Relaxed structures: Ca2YGa6

The outermost plane of Ca on both faces of a (10-10) film of Ca2YGa6 was replaced by Sc, Sr or Cd. The film has 18 atoms in its cell. They relaxed, at the in-plane lattice that an earlier step gave it.

A (10-10) film of Ca2YGa6, about 13 Å thick ({11-20} on the underlying hexagonal axes), relaxed in PBEsol:
18
Lattice="7.5301 0 0 0 3.8023 0 0 0 23.5663" pbc="T T F"
Ca 0 0 6.176
Ga 2.499 1.901 6.183
Ga 5.031 1.901 6.183
Ga 1.287 1.901 8.45
Ga 6.243 1.901 8.45
Y 3.765 0 8.506
Ca 0 0 10.664
Ga 2.505 1.901 10.676
Ga 5.026 1.901 10.676
Ca 3.765 0 12.902
Ga 1.261 1.901 12.891
Ga 6.27 1.901 12.891
Y 0 0 15.06
Ga 2.478 1.901 15.116
Ga 5.052 1.901 15.116
Ca 3.765 0 17.391
Ga 1.266 1.901 17.384
Ga 6.264 1.901 17.384

A (10-10) film of Ca2YGa6, about 13 Å thick ({11-20} on the underlying hexagonal axes), with Sc for the outermost Ca, relaxed in PBEsol:
18
Lattice="7.5301 0 0 0 3.8023 0 0 0 24.3071" pbc="T T F"
Ga 2.398 1.901 6.551
Ga 5.133 1.901 6.551
Sc 0 0 6.962
Y 3.765 0 8.807
Ga 1.281 1.901 8.851
Ga 6.249 1.901 8.851
Ca 0 0 11.046
Ga 2.512 1.901 11.044
Ga 5.019 1.901 11.044
Ca 3.765 0 13.261
Ga 1.253 1.901 13.263
Ga 6.277 1.901 13.263
Y 0 0 15.5
Ga 2.484 1.901 15.456
Ga 5.046 1.901 15.456
Sc 3.765 0 17.345
Ga 1.367 1.901 17.756
Ga 6.163 1.901 17.756

A (10-10) film of Ca2YGa6, about 13 Å thick ({11-20} on the underlying hexagonal axes), with Sr for the outermost Ca, relaxed in PBEsol:
18
Lattice="7.5301 0 0 0 3.8023 0 0 0 24.3071" pbc="T T F"
Sr 0 0 6.34
Ga 2.529 1.901 6.57
Ga 5.001 1.901 6.57
Ga 1.282 1.901 8.818
Ga 6.248 1.901 8.818
Y 3.765 0 8.898
Ca 0 0 11.036
Ga 2.504 1.901 11.049
Ga 5.027 1.901 11.049
Ca 3.765 0 13.271
Ga 1.261 1.901 13.258
Ga 6.269 1.901 13.258
Y 0 0 15.409
Ga 2.483 1.901 15.489
Ga 5.047 1.901 15.489
Ga 1.236 1.901 17.737
Ga 6.294 1.901 17.737
Sr 3.765 0 17.967

A (10-10) film of Ca2YGa6, about 13 Å thick ({11-20} on the underlying hexagonal axes), with Cd for the outermost Ca, relaxed in PBEsol:
18
Lattice="7.5301 0 0 0 3.8023 0 0 0 24.3071" pbc="T T F"
Ga 2.349 1.901 6.458
Ga 5.181 1.901 6.458
Cd 0 0 6.844
Y 3.765 0 8.811
Ga 1.283 1.901 8.845
Ga 6.247 1.901 8.845
Ca 0 0 11.033
Ga 2.518 1.901 11.042
Ga 5.012 1.901 11.042
Ca 3.765 0 13.274
Ga 1.247 1.901 13.265
Ga 6.283 1.901 13.265
Y 0 0 15.496
Ga 2.482 1.901 15.462
Ga 5.048 1.901 15.462
Cd 3.765 0 17.463
Ga 1.416 1.901 17.849
Ga 6.115 1.901 17.849
